Computed properties of Zr4TeSe3 (I4mm)

Zr4TeSe3 was built from ZrS (P4/nmm) by replacing S by Se, then replacing 25% of the Se by Te in an ordered pattern.

Structure relaxed by r2SCAN in our DFT code. Also run on that structure: RPA@r2SCAN (VASP). Relaxed separately: PBEsol (our DFT code).

Computing times, on virtual CPUs of a shared AMD EPYC server
Method | k-points | One run
r2SCAN (our DFT code) | 8×8×8 | 85 s on 1 CPU
PBEsol (our DFT code) | 8×8×8 | 57 s on 1 CPU
RPA@r2SCAN (VASP) | n/a | not given
One run is the wall time to compute the 8-atom cell from scratch, at fixed geometry with those k-points, plus any analysis of its bands, orbitals and charges, which differs between methods. The RPA's time for a cell covers about twenty starts of its program, on the primitive cell and several k-meshes, which count as one run.

The RPA's numerical error is about 5 meV per atom in a crystal with a clear gap and 15 in one without, or at times three times that, so it doesn't resolve smaller differences. The density of states is a broadened average over interpolated bands, and can be 20% or more from the value at the Fermi level itself.

The crystal is tetragonal (I4mm). Its primitive cell in extended XYZ format, in Å:
8
Lattice="-3.6659 3.6659 0 -3.6659 -3.6659 0 3.6659 0 6.8356" pbc="T T T"
Te 1.833 0 4.598
Se -1.833 0 4.998
Se -3.666 -1.833 1.932
Se -3.666 1.833 1.932
Zr -5.499 0 1.017
Zr -1.833 0 0.979
Zr 0 1.833 5.943
Zr 0 -1.833 5.943

Formation energy (eV/atom): r2SCAN gives −1.293, PBEsol gives −1.201, RPA@r2SCAN gives −1.237
Volume per atom (Å³): r2SCAN gives 22.97, PBEsol gives 21.12
Bulk modulus (GPa): PBEsol gives 69
Density of states within 0.4 eV of E_F (states/eV per atom): r2SCAN gives 0.56, PBEsol gives 0.57

It has no band gap in r2SCAN, and the states at the Fermi level are mainly Zr d. The machine-learned potential SevenNet-l3i5 disagrees on the bulk modulus, giving 35 GPa. SOGGA11 in the program VASP has no result, as it relaxes the crystal to another structure.

At 0 K, r2SCAN finds it unstable, with imaginary vibration at the zone centre (down to 30i cm⁻¹), though PBEsol finds no imaginary vibration at the zone centre. Its r2SCAN energy of mixing from ZrSe and ZrTe in the P4/nmm structure is +13 meV/atom. In RPA@r2SCAN (VASP), at the r2SCAN geometry, this crystal's energy of mixing from ZrSe and ZrTe in the P4/nmm structure is 33.4 meV/atom.